Relaxed structures: GaAl2P2As

One point defect at a time was put into GaAl2P2As: As-on-P antisite; Al-on-Ga antisite; O interstitial. The perfect cell has 30 atoms. Its lattice was held, and the atoms relaxed.

GaAl2P2As (Imm2), relaxed in PBEsol (VASP):
{"group": "Imm2", "cell": {"a": 3.916, "b": 11.735, "c": 5.526}, "sites": [["Al", "4d", 0, 0.1711, 0.0059], ["As", "2a", 0, 0, 0.7504], ["Ga", "2b", 0, 0.5, 0.9886], ["P", "4d", 0, 0.3329, 0.7497]]}

A neutral As-on-P antisite in GaAl2P2As (Imm2), 30-atom cell, relaxed in PBEsol (VASP):
30
Lattice="5.8735 -5.8673 2.7628 -5.8735 -5.8673 -2.7628 7.8313 0 -5.5255" pbc="T T T"
As 1.971 -5.862 -6.905
Ga 0.01 -5.877 -5.469
Ga 3.919 -5.858 -5.456
Ga 7.831 -5.868 -5.458
P 0.003 -3.914 -4.161
P 0.008 -7.828 -4.141
P 3.908 -7.826 -4.148
P 7.81 -7.828 -4.141
P 3.91 -3.912 -4.122
P 7.844 -3.915 -4.133
Al -1.946 -7.871 -2.795
Al 1.96 -7.875 -2.795
Al 5.855 -7.876 -2.801
Al 9.734 -7.877 -2.758
Al -1.958 -3.908 -2.832
Al 1.945 -3.863 -2.794
Al 5.882 -3.852 -2.799
Al 9.795 -3.866 -2.788
P 1.946 -9.778 -1.387
As -1.957 -5.876 -1.379
As 1.945 -5.864 -1.39
As 5.877 -5.862 -1.401
As 9.784 -5.863 -1.368
P 1.979 -1.96 -1.386
Al -0.001 -9.726 -0.031
Ga 3.915 -5.816 0.028
Al 0.06 -2.01 -0.001
Ga 7.819 -5.865 0.063
As 3.916 -7.828 1.388
P 3.917 -3.892 1.385

A neutral Al-on-Ga antisite in GaAl2P2As (Imm2), 30-atom cell, relaxed in PBEsol (VASP):
30
Lattice="5.8735 -5.8673 2.7628 -5.8735 -5.8673 -2.7628 7.8313 0 -5.5255" pbc="T T T"
As 1.958 -5.867 -6.909
Ga 0.001 -5.867 -5.461
Ga 3.916 -5.867 -5.464
Ga 7.83 -5.867 -5.464
P -0.001 -7.83 -4.144
P 3.914 -7.826 -4.142
P 7.833 -7.827 -4.142
P -0.001 -3.905 -4.144
P 3.914 -3.908 -4.142
P 7.833 -3.907 -4.142
Al -1.958 -7.874 -2.796
Al 1.955 -7.874 -2.796
Al 5.875 -7.874 -2.798
Al 9.788 -7.877 -2.792
Al -1.958 -3.861 -2.796
Al 1.955 -3.861 -2.796
Al 5.875 -3.861 -2.798
Al 9.788 -3.858 -2.792
P 1.958 -9.773 -1.381
As -1.958 -5.867 -1.386
As 1.958 -5.867 -1.385
As 5.872 -5.867 -1.386
As 9.791 -5.867 -1.382
P 1.958 -1.961 -1.381
Al 0.002 -9.725 -0.031
Al 0.002 -2.009 -0.031
Al 3.916 -5.867 0.068
Ga 7.832 -5.867 0.062
P 3.916 -7.833 1.388
P 3.916 -3.902 1.388

A neutral O interstitial in GaAl2P2As (Imm2), 30-atom cell, relaxed in PBEsol (VASP):
31
Lattice="5.8735 -5.8673 2.7628 -5.8735 -5.8673 -2.7628 7.8313 0 -5.5255" pbc="T T T"
As 1.94 -5.892 -6.788
Ga 3.978 -5.779 -5.463
Al 7.851 -1.981 -5.509
Al 7.789 -9.777 -5.429
Ga -0.019 -5.842 -5.373
Ga 7.844 -5.802 -5.39
P 4.314 -7.818 -4.359
P -0.093 -7.801 -4.077
P 7.987 -7.801 -4.14
P 3.934 -3.865 -4.088
P 7.837 -3.857 -4.067
P 0.005 -3.849 -4.123
O 3.121 -8.191 -3.362
Al 9.9 -3.899 -2.889
Al 6.088 -7.844 -2.8
Al -1.949 -3.82 -2.768
Al 1.954 -3.832 -2.765
Al -2.012 -7.864 -2.746
Al 9.867 -7.825 -2.724
Al 5.88 -3.826 -2.723
Al 1.662 -7.907 -2.514
As 5.911 -5.868 -1.38
As -1.902 -5.833 -1.37
P 1.944 -1.936 -1.35
As 1.942 -5.806 -1.317
As 9.802 -5.801 -1.331
P 1.885 -9.842 -1.202
Ga 3.955 -5.905 0.045
Ga 7.831 -5.824 0.112
P 4.004 -3.952 1.34
P 3.958 -7.81 1.427
